Relaxed structures from a DFT study of Pt on Ga's site in GaN (P63mc)

They can include metastable forms and reference structures, such as a clean host or a free molecule. Learned potentials proposed many of the starting structures, and made any amorphous part.

A periodic cell (Ga35N36Pt, charge +1, atomic moments summing to 1.7 μB), relaxed in r2SCAN:
72
Lattice="9.5516 0 0 4.7758 8.2719 0 0 0 10.3689" pbc="T T T"
Ga 3.21 1.844 0.02
Ga 4.761 4.586 0.003
Ga 7.909 4.632 0.024
Ga 11.161 4.613 0.02
Ga 6.375 7.287 0.024
Ga 9.553 7.352 0.004
N 6.397 1.842 1.942
N 12.757 7.37 1.941
N 3.212 1.839 1.958
N 4.78 4.594 1.951
N 7.966 4.603 1.962
N 11.162 4.613 1.958
N 6.381 7.348 1.962
N 9.562 7.355 1.95
N 9.631 1.879 2.056
Ga 1.659 0.898 2.631
Ga 4.802 0.917 2.592
Ga 7.972 0.922 2.602
Ga 3.193 3.678 2.605
Ga 6.373 3.683 2.597
Ga 9.57 3.739 2.63
Ga 4.787 6.43 2.595
Ga 7.975 6.439 2.608
Ga 11.158 6.452 2.592
N 4.788 0.921 4.539
N 7.979 0.928 4.547
N 6.373 3.684 4.542
N 4.787 6.432 4.54
N 11.154 6.44 4.539
N 1.612 0.916 4.567
N 3.19 3.679 4.552
N 9.56 3.692 4.567
N 7.971 6.439 4.551
Ga 3.202 1.843 5.189
Ga 6.371 1.849 5.166
Ga 9.574 1.849 5.178
Ga 4.78 4.597 5.187
Ga 7.958 4.604 5.186
Ga 11.158 4.607 5.19
Ga 6.375 7.345 5.186
Ga 12.748 7.348 5.166
Ga 9.562 7.357 5.183
N 3.181 1.831 7.143
N 6.354 1.843 7.115
N 9.554 1.836 7.141
N 4.766 4.586 7.139
N 7.945 4.595 7.136
N 11.139 4.592 7.145
N 6.363 7.337 7.135
N 9.55 7.349 7.135
N 12.735 7.335 7.115
Ga 1.594 0.899 7.742
Ga 7.941 0.906 7.68
Ga 9.537 3.684 7.742
Ga 4.775 0.913 7.763
Ga 3.177 3.669 7.775
Ga 6.359 3.675 7.769
Ga 4.772 6.422 7.767
Ga 7.96 6.431 7.77
Ga 11.14 6.432 7.763
N 7.89 0.877 9.626
N 1.657 0.828 9.725
N 4.78 0.914 9.722
N 3.167 3.665 9.731
N 6.358 3.681 9.726
N 9.506 3.777 9.72
N 4.777 6.421 9.724
N 7.971 6.438 9.721
N 11.143 6.436 9.721
Pt 9.54 1.829 10.365
Ga 6.349 1.859 10.367
Ga 12.744 7.323 10.366

A periodic cell (Ga35N36Pt, charge +3), relaxed in r2SCAN:
72
Lattice="9.5516 0 0 4.7758 8.2719 0 0 0 10.3689" pbc="T T T"
Ga 3.239 1.9 0.046
Ga 6.285 1.895 0.042
Ga 4.776 4.609 0.015
Ga 7.891 4.645 0.032
Ga 11.209 4.632 0.037
Ga 6.363 7.29 0.037
Ga 12.728 7.274 0.04
Ga 9.539 7.36 0.025
N 9.544 1.83 1.924
N 3.18 1.846 1.966
N 6.351 1.846 1.962
N 4.767 4.599 1.958
N 7.946 4.599 1.956
N 11.139 4.595 1.958
N 6.36 7.348 1.96
N 12.725 7.346 1.962
N 9.543 7.355 1.962
Ga 1.646 0.882 2.621
Ga 4.766 0.911 2.624
Ga 7.878 0.88 2.627
Ga 3.185 3.685 2.624
Ga 6.35 3.686 2.621
Ga 9.539 3.75 2.622
Ga 4.768 6.426 2.622
Ga 7.96 6.44 2.62
Ga 11.123 6.437 2.62
N 1.581 0.927 4.548
N 9.546 3.676 4.549
N 4.769 0.923 4.561
N 7.957 0.926 4.551
N 3.182 3.684 4.561
N 6.362 3.685 4.559
N 4.773 6.439 4.559
N 7.956 6.44 4.559
N 11.138 6.439 4.558
Ga 9.545 1.842 5.175
Ga 3.186 1.851 5.183
Ga 6.351 1.853 5.183
Ga 4.771 4.602 5.194
Ga 7.944 4.606 5.184
Ga 11.15 4.604 5.182
Ga 6.362 7.348 5.185
Ga 12.732 7.344 5.182
Ga 9.547 7.358 5.193
N 3.173 1.846 7.145
N 6.35 1.847 7.146
N 4.766 4.6 7.145
N 7.946 4.601 7.149
N 11.137 4.598 7.144
N 12.724 7.348 7.143
N 9.541 7.356 7.144
N 9.536 1.837 7.15
N 6.357 7.355 7.15
Ga 1.594 0.919 7.694
Ga 7.927 0.909 7.681
Ga 9.543 3.693 7.684
Ga 4.763 0.916 7.757
Ga 3.182 3.685 7.767
Ga 6.351 3.685 7.769
Ga 4.766 6.431 7.768
Ga 7.956 6.442 7.763
Ga 11.125 6.438 7.758
N 1.597 0.944 9.739
N 4.759 0.919 9.725
N 7.909 0.908 9.727
N 3.185 3.69 9.727
N 6.365 3.686 9.728
N 9.557 3.694 9.717
N 4.771 6.449 9.729
N 7.96 6.45 9.722
N 11.123 6.441 9.724
Pt 9.511 1.836 10.321

A periodic cell (Ga35N36Pt, charge -1), relaxed in r2SCAN:
72
Lattice="9.5516 0 0 4.7758 8.2719 0 0 0 10.3689" pbc="T T T"
Ga 4.776 4.563 -0.001
Ga 12.772 7.345 0.001
Ga 6.336 7.352 0.006
Pt 9.541 1.491 0.425
N 3.174 1.816 1.937
N 6.377 1.817 1.933
N 11.148 4.6 1.946
N 4.774 4.568 1.954
N 7.952 4.601 1.95
N 6.375 7.321 1.972
N 9.551 7.342 1.952
N 12.729 7.319 1.965
N 9.563 1.91 2.37
Ga 1.621 0.869 2.634
Ga 4.776 0.911 2.568
Ga 7.935 0.871 2.622
Ga 3.169 3.659 2.579
Ga 6.379 3.66 2.579
Ga 9.55 3.771 2.643
Ga 4.776 6.41 2.588
Ga 7.961 6.423 2.59
Ga 11.141 6.421 2.587
N 4.781 0.916 4.529
N 3.184 3.67 4.535
N 6.373 3.669 4.535
N 4.779 6.421 4.539
N 7.965 6.435 4.541
N 11.145 6.436 4.54
N 1.623 0.899 4.583
N 7.943 0.902 4.573
N 9.555 3.733 4.59
Ga 9.559 1.859 5.117
Ga 3.198 1.836 5.189
Ga 6.363 1.836 5.185
Ga 4.778 4.583 5.179
Ga 7.953 4.607 5.202
Ga 11.156 4.607 5.203
Ga 6.372 7.336 5.189
Ga 12.738 7.337 5.184
Ga 9.555 7.35 5.185
N 3.189 1.83 7.133
N 6.358 1.831 7.13
N 9.549 1.857 7.072
N 4.772 4.574 7.13
N 7.938 4.6 7.132
N 11.158 4.598 7.134
N 6.358 7.327 7.123
N 9.55 7.343 7.137
N 12.74 7.327 7.12
Ga 1.559 0.916 7.71
Ga 7.987 0.916 7.703
Ga 4.774 0.908 7.779
Ga 3.176 3.667 7.782
Ga 6.369 3.668 7.78
Ga 9.546 3.679 7.796
Ga 4.774 6.412 7.775
Ga 7.952 6.428 7.797
Ga 11.147 6.427 7.794
N 1.599 0.861 9.62
N 7.959 0.859 9.613
N 4.779 0.921 9.731
N 3.178 3.668 9.731
N 6.374 3.671 9.729
N 9.543 3.824 9.667
N 4.779 6.387 9.722
N 7.944 6.462 9.738
N 11.163 6.457 9.738
Ga 3.142 1.83 10.343
Ga 6.412 1.832 10.339
Ga 7.987 4.596 10.349
Ga 11.11 4.587 10.348
Ga 9.553 7.343 10.362

A periodic cell (Ga35N36Pt, charge -1, atomic moments summing to 1.7 μB), relaxed in r2SCAN:
72
Lattice="9.5516 0 0 4.7758 8.2719 0 0 0 10.3689" pbc="T T T"
Pt 9.576 1.83 0.344
N 3.187 1.834 1.938
N 6.367 1.835 1.94
N 4.779 4.595 1.949
N 7.964 4.601 1.942
N 11.144 4.599 1.942
N 6.374 7.354 1.94
N 9.554 7.352 1.945
N 12.734 7.353 1.941
N 9.545 1.844 2.412
Ga 1.629 0.899 2.632
Ga 4.777 0.921 2.572
Ga 7.919 0.896 2.637
Ga 3.18 3.673 2.575
Ga 6.377 3.673 2.576
Ga 9.553 3.727 2.64
Ga 4.778 6.441 2.576
Ga 7.96 6.434 2.574
Ga 11.148 6.432 2.573
N 4.783 0.92 4.527
N 3.192 3.68 4.529
N 6.375 3.678 4.531
N 4.781 6.436 4.53
N 7.967 6.437 4.529
N 11.149 6.437 4.529
N 1.636 0.902 4.586
N 7.929 0.9 4.589
N 9.56 3.725 4.591
Ga 9.558 1.842 5.109
Ga 3.205 1.844 5.186
Ga 6.36 1.843 5.189
Ga 4.783 4.598 5.173
Ga 7.957 4.608 5.19
Ga 11.161 4.61 5.191
Ga 6.378 7.344 5.186
Ga 12.737 7.343 5.189
Ga 9.558 7.356 5.174
N 3.202 1.847 7.122
N 6.356 1.846 7.126
N 9.554 1.835 7.073
N 4.78 4.593 7.125
N 7.949 4.599 7.127
N 11.162 4.599 7.128
N 6.37 7.332 7.122
N 12.74 7.333 7.126
N 9.555 7.351 7.128
Ga 1.585 0.922 7.723
Ga 7.973 0.922 7.729
Ga 9.555 3.659 7.735
Ga 4.778 0.919 7.78
Ga 3.19 3.675 7.775
Ga 6.37 3.676 7.776
Ga 4.78 6.429 7.774
Ga 7.962 6.431 7.78
Ga 11.148 6.43 7.782
N 1.675 0.877 9.62
N 7.899 0.88 9.632
N 9.561 3.752 9.637
N 4.786 0.923 9.727
N 3.199 3.682 9.725
N 6.371 3.682 9.725
N 4.785 6.429 9.724
N 7.971 6.434 9.724
N 11.152 6.434 9.728
Ga 3.17 1.837 10.343
Ga 6.399 1.838 10.346
Ga 7.983 4.582 10.346
Ga 11.138 4.58 10.347
Ga 6.372 7.374 10.342
Ga 12.752 7.375 10.346
Ga 4.784 4.598 10.365
Ga 9.559 7.355 10.356

A periodic cell (Ga35N36Pt, charge -3), relaxed in r2SCAN:
72
Lattice="9.5516 0 0 4.7758 8.2719 0 0 0 10.3689" pbc="T T T"
Ga 3.065 1.844 0.02
Ga 6.299 7.432 0.02
Pt 10.043 1.553 0.352
N 3.25 1.833 2.011
N 6.356 1.83 1.955
N 4.772 4.588 1.954
N 7.95 4.592 1.955
N 11.141 4.592 1.969
N 6.394 7.28 2.01
N 9.56 7.337 1.958
N 12.728 7.343 1.966
N 9.437 1.893 2.354
Ga 1.563 0.924 2.479
Ga 4.793 0.901 2.592
Ga 7.908 0.902 2.627
Ga 3.179 3.662 2.582
Ga 6.372 3.663 2.58
Ga 9.532 3.713 2.626
Ga 4.774 6.428 2.58
Ga 7.975 6.41 2.591
Ga 11.148 6.42 2.584
N 1.613 0.903 4.531
N 4.791 0.897 4.548
N 3.184 3.689 4.537
N 6.366 3.67 4.546
N 4.761 6.421 4.535
N 7.98 6.42 4.545
N 11.14 6.43 4.55
N 7.914 0.888 4.594
N 9.551 3.724 4.593
Ga 3.194 1.835 5.131
Ga 9.544 1.838 5.093
Ga 6.372 7.338 5.128
Ga 6.355 1.831 5.215
Ga 4.774 4.592 5.19
Ga 7.954 4.599 5.215
Ga 11.147 4.6 5.206
Ga 9.553 7.345 5.211
Ga 12.728 7.339 5.206
N 6.344 1.84 7.147
N 9.524 1.84 7.059
N 3.211 1.858 7.058
N 4.769 4.585 7.136
N 7.936 4.592 7.146
N 11.146 4.594 7.14
N 6.354 7.293 7.053
N 12.726 7.33 7.14
N 9.539 7.347 7.163
Ga 1.585 0.904 7.597
Ga 4.747 0.926 7.822
Ga 7.962 0.919 7.805
Ga 3.174 3.66 7.782
Ga 6.36 3.668 7.804
Ga 9.54 3.651 7.81
Ga 4.774 6.429 7.782
Ga 7.929 6.432 7.822
Ga 11.137 6.422 7.827
N 1.868 0.736 9.389
N 7.857 0.876 9.678
N 3.188 3.69 9.723
N 6.355 3.676 9.746
N 9.535 3.789 9.68
N 4.758 6.413 9.723
N 4.75 0.942 9.764
N 7.926 6.432 9.759
N 11.143 6.429 9.763
Ga 6.385 1.82 10.358
Ga 4.769 4.593 10.365
Ga 7.98 4.579 10.357
Ga 11.104 4.553 10.366
Ga 9.53 7.358 10.356
Ga 12.749 7.403 10.363

A periodic cell (Ga35N36Pt, charge -2, atomic moments summing to 0.8 μB), relaxed in r2SCAN:
72
Lattice="9.5516 0 0 4.7758 8.2719 0 0 0 10.3689" pbc="T T T"
Ga 4.778 4.577 0.002
Ga 6.332 7.386 0.008
Ga 12.772 7.381 0.004
Pt 9.552 1.509 0.458
N 3.187 1.818 1.942
N 6.36 1.82 1.941
N 4.774 4.574 1.959
N 7.954 4.596 1.957
N 11.146 4.595 1.954
N 6.381 7.315 1.979
N 9.551 7.338 1.957
N 12.721 7.314 1.972
N 9.553 1.907 2.474
Ga 1.603 0.889 2.596
Ga 4.775 0.907 2.573
Ga 7.948 0.89 2.587
Ga 3.17 3.656 2.579
Ga 6.378 3.657 2.58
Ga 9.55 3.755 2.65
Ga 4.774 6.42 2.586
Ga 7.961 6.418 2.592
Ga 11.141 6.417 2.59
N 4.779 0.908 4.532
N 3.186 3.669 4.537
N 6.371 3.668 4.538
N 4.778 6.419 4.541
N 7.967 6.428 4.546
N 11.142 6.428 4.546
N 1.634 0.889 4.578
N 7.926 0.89 4.572
N 9.555 3.737 4.607
Ga 9.555 1.843 5.092
Ga 3.196 1.83 5.187
Ga 6.362 1.829 5.185
Ga 4.778 4.583 5.184
Ga 7.953 4.602 5.21
Ga 11.156 4.603 5.21
Ga 6.374 7.336 5.186
Ga 9.554 7.346 5.193
Ga 12.734 7.337 5.185
N 3.198 1.836 7.124
N 6.35 1.835 7.122
N 9.549 1.84 7.064
N 4.774 4.576 7.134
N 7.938 4.594 7.14
N 11.16 4.593 7.141
N 6.361 7.317 7.119
N 9.55 7.34 7.147
N 12.738 7.317 7.119
Ga 1.573 0.911 7.719
Ga 7.975 0.911 7.718
Ga 4.774 0.911 7.796
Ga 3.179 3.663 7.79
Ga 6.368 3.663 7.789
Ga 9.548 3.659 7.796
Ga 4.774 6.416 7.782
Ga 7.95 6.423 7.813
Ga 11.149 6.423 7.812
N 1.683 0.849 9.596
N 7.877 0.849 9.596
N 4.779 0.919 9.74
N 3.188 3.67 9.737
N 6.368 3.671 9.736
N 9.55 3.808 9.666
N 4.778 6.398 9.725
N 7.943 6.445 9.751
N 11.163 6.44 9.752
Ga 3.144 1.821 10.343
Ga 6.414 1.822 10.343
Ga 7.993 4.577 10.355
Ga 11.111 4.573 10.354
Ga 9.553 7.342 10.361

A periodic cell (Ga35N36Pt, atomic moments summing to 2.5 μB), relaxed in r2SCAN:
72
Lattice="9.5516 0 0 4.7758 8.2719 0 0 0 10.3689" pbc="T T T"
Ga 3.209 1.848 0.005
Ga 6.356 1.848 0.004
Pt 9.559 1.839 0.029
Ga 7.954 4.612 0.002
Ga 11.165 4.61 0.004
Ga 6.381 7.336 0.003
Ga 12.739 7.335 0.004
N 4.779 4.594 1.948
N 9.556 7.351 1.947
N 3.188 1.836 1.954
N 6.371 1.836 1.953
N 7.965 4.595 1.953
N 11.147 4.594 1.954
N 6.373 7.352 1.954
N 12.738 7.351 1.953
N 9.554 1.835 2.134
Ga 1.618 0.905 2.623
Ga 4.78 0.915 2.588
Ga 7.94 0.905 2.623
Ga 3.187 3.675 2.59
Ga 6.372 3.676 2.589
Ga 9.555 3.699 2.623
Ga 4.78 6.433 2.589
Ga 7.966 6.434 2.588
Ga 11.145 6.433 2.588
N 4.783 0.92 4.538
N 3.193 3.68 4.54
N 6.373 3.68 4.539
N 4.784 6.434 4.539
N 7.968 6.437 4.538
N 11.15 6.438 4.538
N 1.608 0.916 4.571
N 7.958 0.916 4.571
N 9.559 3.69 4.571
Ga 3.2 1.845 5.182
Ga 6.367 1.845 5.182
Ga 9.559 1.841 5.18
Ga 4.783 4.599 5.183
Ga 7.959 4.603 5.184
Ga 11.158 4.604 5.183
Ga 6.375 7.346 5.184
Ga 12.742 7.346 5.182
Ga 9.558 7.355 5.182
N 3.196 1.844 7.126
N 6.361 1.844 7.127
N 9.554 1.836 7.138
N 4.779 4.594 7.135
N 7.953 4.599 7.128
N 11.157 4.598 7.127
N 6.37 7.34 7.128
N 12.74 7.34 7.127
N 9.556 7.351 7.134
Ga 1.607 0.912 7.741
Ga 7.95 0.911 7.739
Ga 9.555 3.688 7.741
Ga 4.778 0.919 7.774
Ga 3.188 3.676 7.774
Ga 6.37 3.676 7.774
Ga 4.779 6.431 7.773
Ga 7.964 6.433 7.777
Ga 11.147 6.431 7.775
N 7.843 0.85 9.671
N 1.722 0.852 9.67
N 4.783 0.92 9.725
N 3.194 3.681 9.728
N 6.374 3.68 9.728
N 9.56 3.82 9.669
N 4.784 6.435 9.727
N 7.971 6.438 9.724
N 11.149 6.436 9.725
Ga 4.783 4.599 10.366
Ga 9.558 7.355 10.363

A periodic cell (Ga35N36Pt, charge +2, atomic moments summing to 0.8 μB), relaxed in r2SCAN:
72
Lattice="9.5516 0 0 4.7758 8.2719 0 0 0 10.3689" pbc="T T T"
Ga 3.231 1.856 0.023
Ga 6.342 1.871 0.023
Ga 4.777 4.581 0.006
Ga 7.904 4.648 0.033
Ga 11.202 4.636 0.031
Ga 6.379 7.274 0.025
Ga 12.758 7.288 0.023
Ga 9.557 7.353 0.012
N 9.559 1.878 1.936
N 3.19 1.84 1.954
N 6.372 1.844 1.954
N 4.775 4.59 1.952
N 7.948 4.611 1.962
N 11.155 4.609 1.958
N 6.367 7.348 1.957
N 9.556 7.355 1.954
N 12.746 7.354 1.954
Ga 1.637 0.894 2.601
Ga 4.782 0.914 2.604
Ga 7.922 0.9 2.606
Ga 3.19 3.679 2.611
Ga 6.363 3.683 2.611
Ga 9.549 3.753 2.608
Ga 4.78 6.421 2.607
Ga 7.968 6.446 2.612
Ga 11.144 6.446 2.609
N 1.591 0.924 4.54
N 4.783 0.922 4.548
N 7.975 0.926 4.544
N 9.557 3.679 4.544
N 4.783 6.43 4.547
N 3.189 3.678 4.553
N 6.372 3.679 4.554
N 7.969 6.439 4.552
N 11.15 6.44 4.551
Ga 3.196 1.844 5.177
Ga 6.368 1.846 5.179
Ga 9.561 1.848 5.181
Ga 4.78 4.595 5.19
Ga 7.957 4.602 5.181
Ga 11.156 4.602 5.181
Ga 6.371 7.344 5.174
Ga 12.746 7.345 5.174
Ga 9.559 7.357 5.188
N 3.188 1.832 7.137
N 6.371 1.835 7.14
N 4.775 4.584 7.141
N 7.956 4.595 7.139
N 11.148 4.594 7.141
N 6.367 7.335 7.128
N 9.556 7.35 7.139
N 12.744 7.34 7.131
N 9.56 1.838 7.16
Ga 1.613 0.892 7.709
Ga 7.954 0.9 7.699
Ga 9.551 3.699 7.724
Ga 4.78 0.911 7.759
Ga 3.186 3.671 7.768
Ga 6.367 3.675 7.768
Ga 4.78 6.417 7.767
Ga 7.967 6.434 7.764
Ga 11.144 6.434 7.758
N 1.648 0.835 9.709
N 4.791 0.915 9.721
N 7.943 0.877 9.711
N 3.179 3.667 9.726
N 6.377 3.676 9.725
N 9.532 3.783 9.742
N 4.786 6.416 9.725
N 7.978 6.444 9.717
N 11.151 6.447 9.72
Pt 9.568 1.861 10.303

A periodic cell (Ga35N36Pt, charge -1, atomic moments summing to 1.7 μB), relaxed in r2SCAN:
72
Lattice="9.5516 0 0 4.7758 8.2719 0 0 0 10.3689" pbc="T T T"
Ga 7.947 4.601 0
N 3.161 1.863 1.942
N 6.324 1.873 1.948
N 4.742 4.625 1.937
N 11.113 4.628 1.943
N 6.343 7.377 1.946
N 9.527 7.379 1.932
N 12.706 7.385 1.941
N 7.916 4.635 1.953
N 9.468 1.905 2.089
Ga 4.747 0.941 2.574
Ga 1.533 0.964 2.554
Ga 7.909 0.953 2.588
Ga 3.148 3.705 2.572
Ga 6.336 3.706 2.583
Ga 9.509 3.729 2.591
Ga 4.743 6.466 2.572
Ga 7.937 6.466 2.576
Ga 11.119 6.463 2.572
N 1.577 0.944 4.529
N 4.761 0.941 4.525
N 7.926 0.942 4.547
N 3.16 3.712 4.522
N 6.342 3.706 4.535
N 9.529 3.725 4.549
N 4.747 6.458 4.521
N 7.948 6.459 4.525
N 11.123 6.464 4.531
Ga 3.172 1.87 5.141
Ga 9.527 1.873 5.146
Ga 6.348 7.37 5.139
Ga 6.344 1.867 5.179
Ga 4.752 4.624 5.171
Ga 7.935 4.626 5.181
Ga 11.121 4.628 5.179
Ga 9.532 7.381 5.177
Ga 12.713 7.382 5.176
N 3.19 1.874 7.08
N 6.35 1.863 7.122
N 9.542 1.855 7.095
N 4.753 4.615 7.12
N 7.935 4.612 7.122
N 11.125 4.617 7.126
N 6.346 7.335 7.073
N 9.53 7.375 7.128
N 12.718 7.372 7.124
Ga 1.602 0.915 7.667
Ga 4.759 0.945 7.772
Ga 7.953 0.949 7.772
Ga 3.163 3.693 7.76
Ga 6.347 3.698 7.77
Ga 9.528 3.685 7.782
Ga 7.936 6.45 7.775
Ga 4.759 6.454 7.76
Ga 11.126 6.455 7.774
N 1.937 0.706 9.517
N 4.819 0.948 9.72
N 7.901 0.933 9.7
N 3.173 3.702 9.71
N 6.344 3.709 9.72
N 9.515 3.783 9.705
N 4.762 6.448 9.71
N 7.973 6.415 9.717
N 11.145 6.458 9.719
Pt 9.894 1.699 10.326
Ga 4.755 4.62 10.35
Ga 9.542 7.374 10.338
Ga 3.216 1.864 10.353
Ga 6.388 1.878 10.365
Ga 11.116 4.609 10.354
Ga 6.372 7.318 10.359
Ga 12.736 7.401 10.353

A periodic cell (Ga35N36Pt, charge -2, atomic moments summing to 0.8 μB), relaxed in r2SCAN:
72
Lattice="9.5516 0 0 4.7758 8.2719 0 0 0 10.3689" pbc="T T T"
Ga 6.423 1.834 0.027
Ga 4.789 4.587 0.011
Ga 7.997 4.579 0.01
Ga 11.122 4.564 0.003
Ga 9.551 7.339 0.003
Ga 6.326 7.402 0.037
Ga 12.772 7.367 0.025
Pt 9.924 1.458 0.232
N 3.178 1.816 1.969
N 6.337 1.824 1.982
N 4.767 4.575 1.968
N 7.945 4.587 1.976
N 11.131 4.578 1.974
N 6.383 7.293 2.02
N 9.553 7.331 1.969
N 12.724 7.33 1.988
N 9.426 1.862 2.255
Ga 1.528 0.903 2.553
Ga 4.76 0.896 2.596
Ga 3.169 3.656 2.587
Ga 6.368 3.66 2.607
Ga 9.525 3.687 2.629
Ga 4.769 6.415 2.606
Ga 7.969 6.408 2.608
Ga 11.14 6.409 2.604
Ga 7.895 0.885 2.66
N 3.189 3.675 4.539
N 1.606 0.902 4.558
N 4.79 0.897 4.551
N 7.932 0.888 4.614
N 6.371 3.662 4.566
N 9.556 3.695 4.593
N 4.767 6.414 4.558
N 7.98 6.415 4.561
N 11.146 6.423 4.565
Ga 3.2 1.832 5.151
Ga 6.364 1.826 5.228
Ga 9.548 1.833 5.159
Ga 4.779 4.581 5.202
Ga 7.962 4.59 5.224
Ga 11.152 4.588 5.209
Ga 6.376 7.329 5.158
Ga 9.557 7.339 5.217
Ga 12.734 7.333 5.226
N 9.563 1.835 7.111
N 3.239 1.855 7.079
N 4.786 4.581 7.149
N 11.165 4.59 7.147
N 6.369 7.306 7.089
N 6.381 1.83 7.17
N 7.955 4.587 7.157
N 9.554 7.341 7.169
N 12.743 7.338 7.168
Ga 1.63 0.906 7.645
Ga 4.783 0.915 7.814
Ga 7.998 0.921 7.826
Ga 3.192 3.662 7.791
Ga 6.378 3.666 7.815
Ga 9.561 3.663 7.83
Ga 4.789 6.422 7.794
Ga 7.947 6.426 7.832
Ga 11.152 6.418 7.828
N 1.933 0.754 9.458
N 7.935 0.886 9.744
N 3.204 3.677 9.74
N 9.555 3.791 9.7
N 4.781 6.401 9.735
N 4.832 0.92 9.759
N 6.377 3.671 9.761
N 7.948 6.426 9.772
N 11.169 6.435 9.767
Ga 3.205 1.834 10.361

A periodic cell (Ga69N70Pt, charge +1, atomic moments summing to 1.7 μB), relaxed in r2SCAN:
140
Lattice="9.5516 5.5146 -5.1844 3.1839 11.0292 5.1844 11.1435 -2.7573 5.1844" pbc="T T T"
N 7.968 4.607 -3.244
N 11.151 4.589 -3.219
N 9.618 7.393 -3.15
Ga 6.368 3.681 -2.594
Ga 9.554 3.676 -2.586
Ga 7.956 6.433 -2.592
Ga 11.202 6.413 -2.562
N 7.969 6.439 -0.65
N 1.662 0.825 -0.638
N 6.368 3.68 -0.643
N 9.551 3.677 -0.639
N 12.737 3.671 -0.633
N 15.911 3.672 -0.642
N 11.152 6.428 -0.626
N 14.327 6.431 -0.634
N 9.552 9.2 -0.622
N 12.736 9.191 -0.632
N 11.142 11.948 -0.634
Ga 3.214 1.841 0.023
Ga 6.374 1.843 0.001
Ga 9.548 1.838 -0.007
Ga 12.736 1.835 0.001
Ga 4.777 4.595 0.002
Ga 7.96 4.597 -0.003
Ga 11.144 4.588 0.006
Ga 14.321 4.595 0.005
Ga 17.479 4.611 -0.007
Ga 6.369 7.352 -0.003
Ga 9.559 7.357 0.002
Ga 12.74 7.356 0.011
Ga 15.908 7.359 0.004
Ga 7.954 10.114 0.008
Ga 11.149 10.113 0.012
Ga 14.329 10.11 0.006
Ga 12.736 12.854 0.004
N 9.544 1.845 1.949
N 7.957 4.6 1.946
N 17.524 4.598 1.941
N 6.37 7.349 1.947
N 9.554 7.354 1.949
N 4.776 -0.919 1.955
N 3.202 1.841 1.962
N 6.37 1.843 1.952
N 12.731 1.836 1.962
N 15.916 1.836 1.956
N 1.602 4.609 1.963
N 4.775 4.596 1.953
N 11.144 4.593 1.955
N 14.331 4.592 1.955
N 12.739 7.353 1.959
N 15.923 7.353 1.955
N 19.1 7.362 1.966
N 7.958 10.112 1.956
N 11.145 10.113 1.96
N 14.329 10.112 1.958
N 17.511 10.113 1.955
N 9.551 12.873 1.956
N 12.738 12.871 1.956
N 15.922 12.866 1.955
Ga 4.793 0.916 2.6
Ga 7.956 0.923 2.586
Ga 11.129 0.93 2.566
Ga 14.324 0.916 2.596
Ga 3.191 3.681 2.606
Ga 6.368 3.681 2.594
Ga 9.547 3.685 2.589
Ga 12.735 3.678 2.593
Ga 15.922 3.675 2.591
Ga 4.78 6.432 2.594
Ga 7.963 6.436 2.589
Ga 11.143 6.434 2.589
Ga 14.33 6.432 2.59
Ga 17.51 6.436 2.599
Ga 20.705 6.495 2.627
Ga 6.373 9.183 2.589
Ga 9.551 9.191 2.59
Ga 12.738 9.192 2.594
Ga 15.921 9.193 2.594
Ga 19.1 9.206 2.602
Ga 7.962 11.948 2.594
Ga 14.33 11.949 2.594
Ga 17.513 11.95 2.595
Ga 11.144 11.952 2.591
Ga 15.93 14.696 2.601
N 9.472 -1.883 4.452
N 7.95 0.924 4.542
N 6.367 3.678 4.547
N 9.543 3.696 4.542
N 12.735 3.679 4.547
N 15.923 3.673 4.542
N 4.777 6.431 4.547
N 7.965 6.435 4.541
N 11.143 6.432 4.541
N 14.331 6.428 4.54
N 17.513 6.431 4.545
N 3.185 9.179 4.542
N 6.383 9.171 4.543
N 9.551 9.189 4.541
N 15.92 9.189 4.549
N 7.966 11.944 4.548
N 14.328 11.948 4.549
N 17.512 11.947 4.55
N 20.689 11.943 4.542
N 11.143 11.952 4.541
N 14.315 0.911 4.552
N 11.095 1.021 4.55
N 12.737 9.19 4.55
N 19.102 9.193 4.552
Pt 11.137 -0.917 5.182
Ga 9.489 1.888 5.211
Ga 12.754 1.859 5.209
Ga 7.951 4.608 5.186
Ga 11.14 4.601 5.187
Ga 14.335 4.596 5.185
Ga 6.375 7.338 5.186
Ga 12.737 7.343 5.165
Ga 15.918 7.348 5.177
Ga 9.554 7.353 5.183
Ga 4.79 10.032 5.21
Ga 7.965 10.104 5.187
Ga 11.136 10.114 5.165
Ga 14.329 10.11 5.175
Ga 17.51 10.111 5.185
Ga 20.693 10.105 5.19
Ga 22.286 12.831 5.177
Ga 19.099 12.865 5.188
N 11.143 4.595 7.139
N 14.333 4.595 7.136
N 12.736 7.335 7.118
N 15.92 7.341 7.132
N 9.552 7.353 7.137
N 11.129 10.119 7.119
N 14.328 10.11 7.147
N 17.507 10.107 7.146
Ga 12.713 9.177 7.692
Ga 12.741 3.692 7.785
Ga 11.139 6.432 7.772
Ga 14.329 6.428 7.77
Ga 9.548 9.188 7.773
Ga 15.923 9.171 7.751
